Relaxed structures: MgHfTa2O8

A uniaxial stress strained MgHfTa2O8 along [001]. Positive strain is tensile. Indices refer to the conventional cell of the ordered crystal (C2). The atoms and the rest of the lattice relaxed, so that the only stress is the imposed one.

MgHfTa2O8 (C2), -0.5% uniaxial strain along [001], relaxed in PBE (VASP):
{"group": "C2", "cell": {"a": 6.801, "b": 10.818, "c": 4.918, "beta": 131.8}, "sites": [["Hf", "2b", 0, 0.1361, 0.5], ["Mg", "2a", 0, 0.8557, 0], ["O", "4c", 0.1707, 0.2896, 0.9105], ["O", "4c", 0.1861, 0.7082, 0.435], ["O", "4c", 0.2409, 0.5408, 0.0017], ["O", "4c", 0.2478, 0.9663, 0.4986], ["Ta", "2a", 0, 0.3969, 0], ["Ta", "2b", 0, 0.6015, 0.5]]}

MgHfTa2O8 (C2), +0.5% uniaxial strain along [001], relaxed in PBE (VASP):
{"group": "C2", "cell": {"a": 6.807, "b": 10.774, "c": 4.967, "beta": 132.03}, "sites": [["Hf", "2b", 0, 0.1348, 0.5], ["Mg", "2a", 0, 0.8569, 0], ["O", "4c", 0.1705, 0.2895, 0.9097], ["O", "4c", 0.1861, 0.7084, 0.4356], ["O", "4c", 0.2414, 0.5405, 0.9993], ["O", "4c", 0.2463, 0.9667, 0.5015], ["Ta", "2a", 0, 0.3965, 0], ["Ta", "2b", 0, 0.6016, 0.5]]}

MgHfTa2O8 (C2), +1% uniaxial strain along [001], relaxed in PBE (VASP):
{"group": "C2", "cell": {"a": 6.81, "b": 10.754, "c": 4.992, "beta": 132.15}, "sites": [["Hf", "2b", 0, 0.1343, 0.5], ["Mg", "2a", 0, 0.8576, 0], ["O", "4c", 0.1705, 0.2895, 0.9094], ["O", "4c", 0.1862, 0.7084, 0.436], ["O", "4c", 0.2417, 0.5404, 0.9983], ["O", "4c", 0.2458, 0.9668, 0.503], ["Ta", "2a", 0, 0.3963, 0], ["Ta", "2b", 0, 0.6016, 0.5]]}

MgHfTa2O8 (C2), +1% uniaxial strain along [001], other dimensions held, relaxed in PBE (VASP):
{"group": "C2", "cell": {"a": 6.838, "b": 10.792, "c": 4.992, "beta": 132.2}, "sites": [["Hf", "2b", 0, 0.1349, 0.5], ["Mg", "2a", 0, 0.8567, 0], ["O", "4c", 0.1702, 0.29, 0.9096], ["O", "4c", 0.1864, 0.7077, 0.4362], ["O", "4c", 0.2412, 0.541, 0.9994], ["O", "4c", 0.2469, 0.9665, 0.5024], ["Ta", "2a", 0, 0.3965, 0], ["Ta", "2b", 0, 0.6016, 0.5]]}
